Computed properties of LiZnAs (P63/mmc)

This crystal was built from NaZnAs (P63/mmc) by replacing Na by Li.

The geometry is from r2SCAN (VASP, 520 eV cutoff) under symmetry constraints. Single-point runs followed with the hybrid HSE06 (VASP). Values from PBEsol (VASP) and the machine-learned potential PET-OMAD-S follow a separate relaxation.

Computing times, on virtual CPUs of a shared Intel Xeon server
Method | k-points | One run
r2SCAN (VASP) | 7×7×3 | 2.3 min on 1 CPU
PBEsol (VASP) | 7×7×3 | 19 s on 1 CPU
HSE06 (VASP) | 4×4×2 | 4.1 min on 1 CPU
PET-OMAD-S | n/a | under 1 s on 1 CPU
One run is the wall time to compute the 6-atom cell from scratch, at fixed geometry with those k-points, plus any analysis of its bands, orbitals and charges, which differs between methods.

A machine-learned potential finds that this structure, once disturbed, distorts and gains at least 81 meV per atom.

{"space_group": "P63/mmc (No. 194)", "abc_angstrom": [4.116, 4.116, 7.436], "angles": [90, 90, 120], "sites": [["Li", "2a", 0, 0, 0], ["Zn", "2c", 0.3333, 0.6667, 0.25], ["As", "2d", 0.6667, 0.3333, 0.25]]}

Band gap (eV): r2SCAN gives 1.22, HSE06 gives 1.72, PBEsol gives 0.60
Formation energy (eV/atom): r2SCAN gives −0.519, PBEsol gives −0.392, PET-OMAD-S gives −0.391
Volume per atom (Å³): r2SCAN gives 18.18, PBEsol gives 17.66, PET-OMAD-S gives 17.65
Bulk modulus (GPa): PBEsol gives 45, PET-OMAD-S gives 54
Harmonic-mean electron mass (m_e): r2SCAN gives 0.111, PBEsol gives 0.085
Harmonic-mean hole mass (m_e): r2SCAN gives 0.20, PBEsol gives 0.16
Shear modulus (GPa): PBEsol gives 23, PET-OMAD-S gives 44
Debye temperature from elasticity (K): PBEsol gives 283, PET-OMAD-S gives 390

In r2SCAN the gap is direct; the valence edge is mainly As p; the conduction edge is mainly Zn s and As s.

A sample of this composition has been made, with a cell that fits F-43m (Montag et al., 2015).

At 0 K, PBEsol finds it unstable, with imaginary vibration at the zone centre (down to 103i cm⁻¹).